Relaxed structures: Ca4IrO6

In Ca4IrO6, one Ir atom in 4 was replaced by Al or Rh. All runs used one cell of 44 atoms, in which the atoms and the lattice relaxed.

Al substituting for Ir in Ca4IrO6 (R-3c), 1 in 4, spin-polarized, relaxed in r2SCAN:
{"group": "R-3", "cell": {"a": 9.292, "c": 22.234}, "sites": [["Al", "3a", 0, 0, 0], ["Ca", "6c", 0, 0, 0.1242], ["Ca", "6c", 0, 0, 0.3749], ["Ca", "18f", 0.0022, 0.6435, 0.123], ["Ca", "18f", 0.0104, 0.6407, 0.6254], ["Ir", "3b", 0, 0, 0.5], ["Ir", "6c", 0, 0, 0.25], ["O", "18f", 0.0239, 0.8419, 0.0508], ["O", "18f", 0.0307, 0.8389, 0.5519], ["O", "18f", 0.0346, 0.1916, 0.3016], ["O", "18f", 0.0352, 0.1924, 0.8012]]}

Al substituting for Ir in Ca4IrO6 (R-3c), 1 in 4, spin-polarized, relaxed in PBEsol:
{"group": "R-3", "cell": {"a": 9.233, "c": 22.142}, "sites": [["Al", "3a", 0, 0, 0], ["Ca", "6c", 0, 0, 0.1242], ["Ca", "6c", 0, 0, 0.3747], ["Ca", "18f", 0.0017, 0.6431, 0.123], ["Ca", "18f", 0.0097, 0.6406, 0.6254], ["Ir", "3b", 0, 0, 0.5], ["Ir", "6c", 0, 0, 0.25], ["O", "18f", 0.0248, 0.8414, 0.051], ["O", "18f", 0.0298, 0.8385, 0.5519], ["O", "18f", 0.0341, 0.1921, 0.3018], ["O", "18f", 0.0346, 0.1928, 0.8014]]}

Al substituting for Ir in Ca4IrO6 (R-3c), 1 in 4, spin-polarized, relaxed in r2SCAN+rVV10:
{"group": "R-3", "cell": {"a": 9.25, "c": 22.183}, "sites": [["Al", "3a", 0, 0, 0], ["Ca", "6c", 0, 0, 0.1242], ["Ca", "6c", 0, 0, 0.3749], ["Ca", "18f", 0.0023, 0.6429, 0.1231], ["Ca", "18f", 0.01, 0.6399, 0.6254], ["Ir", "3b", 0, 0, 0.5], ["Ir", "6c", 0, 0, 0.25], ["O", "18f", 0.0241, 0.8416, 0.0509], ["O", "18f", 0.0299, 0.838, 0.552], ["O", "18f", 0.0344, 0.1921, 0.3017], ["O", "18f", 0.0349, 0.1928, 0.8012]]}

Rh substituting for Ir in Ca4IrO6 (R-3c), 1 in 4, spin-polarized, relaxed in r2SCAN:
{"group": "R-3", "cell": {"a": 9.317, "c": 22.273}, "sites": [["Ca", "6c", 0, 0, 0.1238], ["Ca", "6c", 0, 0, 0.375], ["Ca", "18f", 0.0017, 0.6399, 0.1243], ["Ca", "18f", 0.0071, 0.64, 0.6253], ["Ir", "3b", 0, 0, 0.5], ["Ir", "6c", 0, 0, 0.25], ["O", "18f", 0.0271, 0.8373, 0.5518], ["O", "18f", 0.0302, 0.8369, 0.0531], ["O", "18f", 0.035, 0.1919, 0.8014], ["O", "18f", 0.0352, 0.1916, 0.3016], ["Rh", "3a", 0, 0, 0]]}

Rh substituting for Ir in Ca4IrO6 (R-3c), 1 in 4, spin-polarized, relaxed in PBEsol:
{"group": "R-3", "cell": {"a": 9.251, "c": 22.176}, "sites": [["Ca", "6c", 0, 0, 0.1239], ["Ca", "6c", 0, 0, 0.3748], ["Ca", "18f", 0.0007, 0.6394, 0.1244], ["Ca", "18f", 0.0056, 0.6396, 0.6253], ["Ir", "3b", 0, 0, 0.5], ["Ir", "6c", 0, 0, 0.2499], ["O", "18f", 0.0285, 0.8379, 0.5519], ["O", "18f", 0.0304, 0.8375, 0.0527], ["O", "18f", 0.0335, 0.1922, 0.8018], ["O", "18f", 0.0338, 0.192, 0.3019], ["Rh", "3a", 0, 0, 0]]}

Rh substituting for Ir in Ca4IrO6 (R-3c), 1 in 4, spin-polarized, relaxed in r2SCAN+rVV10:
{"group": "R-3", "cell": {"a": 9.273, "c": 22.223}, "sites": [["Ca", "6c", 0, 0, 0.1239], ["Ca", "6c", 0, 0, 0.375], ["Ca", "18f", 0.0017, 0.6391, 0.1243], ["Ca", "18f", 0.0069, 0.6392, 0.6253], ["Ir", "3b", 0, 0, 0.5], ["Ir", "6c", 0, 0, 0.25], ["O", "18f", 0.0271, 0.8368, 0.5519], ["O", "18f", 0.0299, 0.8364, 0.0531], ["O", "18f", 0.0345, 0.1923, 0.8015], ["O", "18f", 0.0348, 0.192, 0.3017], ["Rh", "3a", 0, 0, 0]]}
